Relaxed structures: CaV3O8

Films of CaV3O8 with (110) faces were cut to different thicknesses. Each has the bulk's composition, and bare surfaces. Indices refer to the conventional cell of the ordered crystal (C2/m). The in-plane lattice was held at the bulk's, and all atoms relaxed.

CaV3O8 (C2/m), spin-polarized, relaxed in r2SCAN+rVV10:
{"group": "C2/m", "cell": {"a": 8.393, "b": 5.572, "c": 6.698, "beta": 90.54}, "sites": [["Ca", "2a", 0, 0, 0], ["O", "4i", 0.2198, 0.5, 0.0547], ["O", "4i", 0.2242, 0, 0.5442], ["O", "8j", 0.0206, 0.2354, 0.2938], ["V", "2c", 0, 0, 0.5], ["V", "4i", 0.136, 0.5, 0.2746]]}

The (110) surface of CaV3O8 (C2/m), 4.7 Å film, spin-polarized, relaxed in r2SCAN:
12
Lattice="6.7351 0.0128 0 -0.0104 5.0835 0 0 0 16.3585" pbc="T T F"
O 0.476 4.756 6.644
O 3.218 4.183 6.687
V 1.919 0.109 7.288
O 1.973 1.851 7.494
O 4.819 1.851 7.572
Ca 0.006 3.068 8.179
V 3.373 3.074 8.179
O 1.928 4.298 8.786
O 4.773 4.298 8.865
V 4.839 0.957 9.07
O 6.271 1.393 9.714
O 3.529 1.966 9.671

The (110) surface of CaV3O8 (C2/m), 4.7 Å film, spin-polarized, relaxed in PBEsol:
12
Lattice="6.6625 -0.0001 0 -0.02 5.0898 0 0 0 16.3585" pbc="T T F"
O 0.459 4.744 6.648
O 3.192 4.187 6.679
V 1.913 0.097 7.293
O 1.963 1.852 7.501
O 4.751 1.858 7.563
Ca 0 3.072 8.179
V 3.331 3.072 8.179
O 1.911 4.285 8.795
O 4.7 4.291 8.857
V 4.769 0.957 9.066
O 6.203 1.399 9.71
O 3.47 1.957 9.68

The (110) surface of CaV3O8 (C2/m), 4.7 Å film, spin-polarized, relaxed in r2SCAN+rVV10:
12
Lattice="6.6973 0.0393 0 0.0098 5.0376 0 0 0 16.3585" pbc="T T F"
O 0.479 4.723 6.635
O 3.23 4.163 6.685
V 1.902 0.125 7.275
O 1.963 1.863 7.477
O 4.803 1.835 7.578
Ca 0.018 3.04 8.179
V 3.367 3.06 8.179
O 1.93 4.285 8.781
O 4.771 4.257 8.881
V 4.822 0.958 9.084
O 6.255 1.398 9.724
O 3.503 1.957 9.674

The (110) surface of CaV3O8 (C2/m), 9.3 Å film, spin-polarized, relaxed in r2SCAN:
24
Lattice="6.7351 0.0128 0 -0.0104 5.0835 0 0 0 21.0311" pbc="T T F"
V 1.993 0.335 6.854
O 3.322 4.302 6.929
O 5.001 2.243 7.043
O 0.528 4.752 7.143
O 2.136 2.015 7.336
V 3.834 2.863 7.936
Ca 0.281 2.901 8.619
O 4.905 3.836 9.061
O 3.718 1.452 9.208
O 2.237 3.894 9.478
O 6.358 0.977 9.826
V 4.824 0.347 9.904
V 1.939 3.787 11.127
O 0.405 3.157 11.205
O 4.526 0.24 11.553
O 3.045 2.682 11.823
O 1.858 0.298 11.97
Ca 6.482 1.233 12.413
V 2.93 1.27 13.095
O 4.627 2.119 13.695
O 6.225 4.465 13.888
O 1.763 1.891 13.988
O 3.43 4.915 14.102
V 4.77 3.798 14.178

The (110) surface of CaV3O8 (C2/m), 9.3 Å film, spin-polarized, relaxed in PBEsol:
24
Lattice="6.6625 -0.0001 0 -0.02 5.0898 0 0 0 21.0311" pbc="T T F"
V 1.96 0.34 6.837
O 3.269 4.328 6.948
O 4.951 2.26 7.049
O 0.497 4.751 7.146
O 2.093 2.013 7.336
V 3.771 2.864 7.949
Ca 0.263 2.909 8.63
O 4.845 3.848 9.069
O 3.672 1.462 9.217
O 2.204 3.881 9.468
O 6.307 0.977 9.829
V 4.771 0.347 9.908
V 1.912 3.778 11.123
O 0.376 3.148 11.202
O 4.478 0.244 11.563
O 3.011 2.663 11.814
O 1.838 0.278 11.962
Ca 6.419 1.216 12.401
V 2.911 1.262 13.082
O 4.59 2.113 13.695
O 6.165 4.465 13.885
O 1.731 1.866 13.982
O 3.394 4.888 14.083
V 4.723 3.786 14.194

The (110) surface of CaV3O8 (C2/m), 9.3 Å film, spin-polarized, relaxed in r2SCAN+rVV10:
24
Lattice="6.6973 0.0393 0 0.0098 5.0376 0 0 0 21.0311" pbc="T T F"
V 1.977 0.329 6.847
O 3.34 4.267 6.921
O 5.002 2.196 7.072
O 0.533 4.708 7.159
O 2.131 2.003 7.331
V 3.829 2.835 7.945
Ca 0.3 2.855 8.631
O 4.9 3.799 9.075
O 3.672 1.444 9.229
O 2.252 3.887 9.462
O 6.321 0.984 9.849
V 4.789 0.347 9.921
V 1.953 3.776 11.11
O 0.42 3.14 11.182
O 4.49 0.237 11.569
O 3.069 2.679 11.802
O 1.842 0.324 11.956
Ca 6.441 1.268 12.4
V 2.912 1.288 13.086
O 4.61 2.12 13.7
O 6.218 4.453 13.872
O 1.739 1.927 13.959
O 3.411 4.894 14.11
V 4.765 3.794 14.184

The (110) surface of CaV3O8 (C2/m), 14.0 Å film, spin-polarized, relaxed in r2SCAN:
36
Lattice="6.7351 0.0128 0 -0.0104 5.0835 0 0 0 25.7036" pbc="T T F"
V 1.987 0.309 6.806
O 3.309 4.294 7.005
O 0.523 4.682 6.956
O 4.922 2.248 7.094
O 2.104 1.975 7.344
V 3.748 2.833 8.007
Ca 0.207 2.918 8.529
O 3.728 1.345 9.24
O 4.829 3.768 9.18
O 6.404 0.871 9.496
O 2.14 3.7 9.475
V 4.911 0.33 9.899
V 1.909 3.603 11.151
O 0.402 2.947 11.365
O 4.805 0.386 11.625
O 3.11 2.534 11.818
O 1.956 0.099 11.912
Ca 0.022 1.053 12.852
V 3.39 1.059 12.852
O 4.824 2.019 13.792
O 3.659 4.668 13.886
O 1.974 1.732 14.078
O 6.367 4.255 14.339
V 4.86 3.599 14.552
V 1.869 1.788 15.804
O 0.375 1.248 16.208
O 4.629 3.502 16.228
O 3.052 0.773 16.464
O 1.94 3.434 16.523
Ca 6.562 4.284 17.175
V 3.021 4.368 17.697
O 4.676 0.143 18.36
O 1.847 4.953 18.61
O 6.246 2.52 18.748
O 3.46 2.907 18.699
V 4.793 1.81 18.898

The (110) surface of CaV3O8 (C2/m), 14.0 Å film, spin-polarized, relaxed in PBEsol:
36
Lattice="6.6625 -0.0001 0 -0.02 5.0898 0 0 0 25.7036" pbc="T T F"
V 1.907 0.408 6.733
O 0.436 4.787 6.917
O 3.188 4.442 7.048
O 4.814 2.374 7.08
O 2.009 2.069 7.283
V 3.614 2.908 8.01
Ca 0.117 3.008 8.43
O 3.648 1.432 9.236
O 4.729 3.882 9.184
O 6.323 0.984 9.502
O 2.029 3.682 9.471
V 4.831 0.416 9.885
V 1.862 3.607 11.163
O 0.367 2.981 11.483
O 4.711 0.444 11.642
O 3.055 2.557 11.818
O 1.984 0.131 11.914
Ca 0.02 1.054 12.852
V 3.351 1.054 12.852
O 4.718 1.977 13.789
O 3.627 4.641 13.886
O 1.991 1.664 14.062
O 6.315 4.217 14.221
V 4.821 3.591 14.541
V 1.871 1.692 15.818
O 0.379 1.124 16.202
O 4.654 3.516 16.232
O 3.055 0.676 16.467
O 1.953 3.316 16.519
Ca 6.565 4.19 17.273
V 3.069 4.29 17.694
O 4.693 0.039 18.421
O 1.868 4.823 18.624
O 3.494 2.756 18.655
O 6.246 2.411 18.787
V 4.795 1.699 18.97

The (110) surface of CaV3O8 (C2/m), 14.0 Å film, spin-polarized, relaxed in r2SCAN+rVV10:
36
Lattice="6.6973 0.0393 0 0.0098 5.0376 0 0 0 25.7036" pbc="T T F"
V 1.985 0.247 6.826
O 3.345 4.205 7.01
O 0.543 4.577 6.991
O 4.942 2.153 7.137
O 2.113 1.908 7.372
V 3.76 2.754 8.031
Ca 0.236 2.825 8.575
O 4.834 3.675 9.218
O 3.714 1.282 9.278
O 6.4 0.809 9.542
O 2.168 3.666 9.465
V 4.901 0.276 9.939
V 1.927 3.579 11.138
O 0.42 2.912 11.341
O 4.79 0.346 11.665
O 3.148 2.533 11.797
O 1.948 0.121 11.896
Ca 0.026 1.043 12.852
V 3.375 1.063 12.852
O 4.802 2.005 13.808
O 3.611 4.63 13.906
O 1.959 1.78 14.039
O 6.339 4.251 14.363
V 4.832 3.585 14.566
V 1.848 1.85 15.764
O 0.349 1.317 16.161
O 4.592 3.497 16.239
O 3.036 0.844 16.426
O 1.925 3.488 16.485
Ca 6.524 4.339 17.128
V 2.999 4.41 17.673
O 4.637 0.218 18.331
O 1.818 5.01 18.566
O 6.217 2.587 18.713
O 3.414 2.958 18.693
V 4.765 1.879 18.877
